Trigonal TaNbSSe3 from first principles

The starting structure is that of TaSe2 (P6_3mc), with 1/4 of the Se replaced by S and 1/2 of the Ta replaced by Nb in one ordered arrangement.

Method
Structure relaxed by PBE+D3(BJ) in the program GPAW.

Computing times, on virtual CPUs of a shared server
Method | k-points | One run
PBE+D3(BJ) (GPAW) | 11×11×1 | 3.3 min on 2 CPUs
r2SCAN (VASP) | 11×11×1 | not given
One run is the wall time to compute the 12-atom cell from scratch, at fixed geometry with those k-points, plus any analysis of its bands, orbitals and charges, which differs between methods.

The density of states is a broadened average over interpolated bands, and can be 20% or more from the value at the Fermi level itself. The orbitals' densities at the program's own Fermi level add up to more than the PBE+D3(BJ) density of states. Two such values in three are over 10% too low, and some by half. The formation energy's elemental references include the S8 molecule. The k-mesh alone can make changes of about 3% in the density of states, so its trend here is hardly resolved.

Properties
Property | PBE+D3(BJ)
Formation energy (eV/atom) | −0.924
Volume per atom (Å³) | 20.20
Density of states within 0.4 eV of E_F (states/eV per atom) | 0.68

It has no band gap in PBE+D3(BJ), and the states at the Fermi level are mainly Nb d and Ta d.

Structure
The crystal is trigonal (P3m1). Its primitive cell in extended XYZ format, in Å:
12
Lattice="-3.3924 0 0 1.6962 -2.9379 0 0 0 24.3183" pbc="T T T"
S 0 0 19.542
S 0 -1.959 13.6
Se 0 0 22.763
Se -1.696 -0.979 10.818
Se -1.696 -0.979 7.432
Se 0 -1.959 1.309
Se 0 -1.959 4.681
Se 0 -1.959 16.813
Nb 0 0 3
Nb -1.696 -0.979 15.106
Ta 0 0 9.121
Ta -1.696 -0.979 21.045